Computed properties of Mg6Rh4ZnCdSi4 (Cm)

This crystal was modelled from Mg3Ir2ZnSi2 (P3m1) by replacing 50% of the Zn by Cd in an ordered pattern, then replacing Ir by Rh.

How was it computed?
r2SCAN: meta-GGA DFT (VASP), gave the structure
SevenNet-l3i5: machine-learned potential, relaxed for itself

Computing times, on virtual CPUs of a shared Intel Xeon server
Method | k-points | One run
r2SCAN (VASP) | 8×5×8 | 7.3 min on 16 CPUs
SevenNet-l3i5 | n/a | 1 s on 1 CPU
One run is the wall time to compute the 16-atom cell from scratch, at fixed geometry with those k-points, plus any analysis of its bands, orbitals and charges, which differs between methods.

The density of states is a broadened average over interpolated bands, and can be 20% or more from the value at the Fermi level itself.

What does the calculation predict?
Property | r2SCAN | SevenNet-l3i5
Formation energy (eV/atom) | −0.552 | −0.468
Volume per atom (Å³) | 16.37 | 16.70
Bulk modulus (GPa) | n/a | 88
Density of states within 0.4 eV of E_F (states/eV per atom) | 0.22 | n/a

It has no band gap in r2SCAN.

What is known of its stability?
At 0 K, SevenNet-l3i5 finds it unstable, with imaginary vibration in a supercell of 32 atoms (down to 26i cm⁻¹).

Where are the atoms?
The crystal is monoclinic (Cm). Its primitive cell in POSCAR format:
Mg6Rh4ZnCdSi4
1.0
-4.1458 0 0
0 7.1954 0.0038
2.0729 -3.6023 -8.7804
Mg Si Cd Zn Rh
6 4 1 1 4
Direct
0.9968 0.013 0.9936
0.4988 0.482 0.9976
0.8273 0.8268 0.6547
0.3291 0.3301 0.6582
0.741 0.0763 0.4819
0.2413 0.5722 0.4827
0.4063 0.0723 0.8125
0.9108 0.579 0.8215
0.1608 0.825 0.3215
0.657 0.3256 0.3139
0.5708 0.8998 0.1416
0.0813 0.4181 0.1626
0.6606 0.658 0.3213
0.1607 0.1627 0.3214
0.9112 0.2459 0.8224
0.4091 0.7427 0.8182